Relaxed structures: WMoB2

Films of WMoB2 with (100) faces were cut to different thicknesses. Each has the bulk's composition, and bare surfaces. The in-plane lattice was held at the bulk's, and all atoms relaxed.

The (100) surface of WMoB2 (I-4m2), 4.7 Å film, relaxed in PBEsol (VASP):
24
Lattice="3.1128 0 0 0 16.8941 0 0 0 16.1129" pbc="T T F"
B 0 10.101 6.52
B 1.556 11.022 6.527
W 0 0.923 6.625
Mo 1.556 3.277 6.619
B 1.556 5.912 6.556
W 0 7.577 6.631
Mo 1.556 13.552 6.615
B 0 15.224 6.572
B 1.556 1.553 8.056
B 0 2.678 8.056
Mo 0 5.109 8.056
B 1.556 6.874 8.056
W 1.556 9.335 8.056
Mo 0 11.785 8.056
B 0 14.224 8.056
W 1.556 16 8.056
W 0 0.923 9.488
Mo 1.556 3.277 9.494
W 0 7.577 9.481
Mo 1.556 13.552 9.498
B 0 15.224 9.541
B 1.556 5.912 9.557
B 0 10.101 9.593
B 1.556 11.022 9.586

The (100) surface of WMoB2 (I-4m2), 6.2 Å film, relaxed in PBEsol (VASP):
32
Lattice="3.1128 0 0 0 16.8941 0 0 0 17.6693" pbc="T T F"
B 1.556 5.988 6.547
B 0 15.136 6.505
W 0 0.895 6.573
Mo 1.556 3.34 6.581
B 0 10.085 6.551
B 1.556 11.006 6.563
W 0 7.602 6.697
Mo 1.556 13.52 6.656
W 1.556 16.009 7.934
B 1.556 1.593 7.973
B 0 2.655 7.966
Mo 0 5.122 7.989
B 1.556 6.892 8.131
W 1.556 9.339 8.118
Mo 0 11.762 8.111
B 0 14.208 8.071
B 0 15.339 9.539
W 0 0.892 9.551
Mo 1.556 3.315 9.558
B 1.556 5.761 9.598
W 0 7.562 9.735
B 0 10.04 9.696
B 1.556 11.102 9.704
Mo 1.556 13.569 9.68
Mo 0 5.073 11.013
W 1.556 16.049 10.972
B 1.556 1.638 11.119
B 0 2.558 11.107
W 1.556 9.342 11.096
Mo 0 11.787 11.088
B 0 14.435 11.122
B 1.556 6.689 11.165

The (100) surface of WMoB2 (I-4m2), 7.8 Å film, relaxed in PBEsol (VASP):
40
Lattice="3.1128 0 0 0 16.8941 0 0 0 19.2257" pbc="T T F"
B 1.556 5.899 6.54
B 0 10.105 6.48
B 1.556 11.002 6.495
B 0 15.262 6.546
W 0 0.864 6.613
Mo 1.556 3.334 6.602
W 0 7.565 6.649
Mo 1.556 13.577 6.636
B 1.556 1.583 8.017
B 0 2.65 8.002
Mo 0 5.092 8.029
W 1.556 9.337 8.038
Mo 0 11.768 8.043
W 1.556 16.023 8.035
B 1.556 6.859 8.075
B 0 14.244 8.056
W 0 0.899 9.613
Mo 1.556 3.321 9.613
B 1.556 5.804 9.613
W 0 7.556 9.613
B 0 10.055 9.613
B 1.556 11.071 9.613
Mo 1.556 13.558 9.613
B 0 15.287 9.613
B 1.556 1.583 11.209
B 0 2.65 11.223
Mo 0 5.092 11.196
B 1.556 6.859 11.151
W 1.556 9.337 11.188
Mo 0 11.768 11.183
B 0 14.244 11.17
W 1.556 16.023 11.191
W 0 0.864 12.613
Mo 1.556 3.334 12.623
W 0 7.565 12.576
Mo 1.556 13.577 12.59
B 1.556 5.899 12.686
B 0 10.105 12.745
B 1.556 11.002 12.731
B 0 15.262 12.679
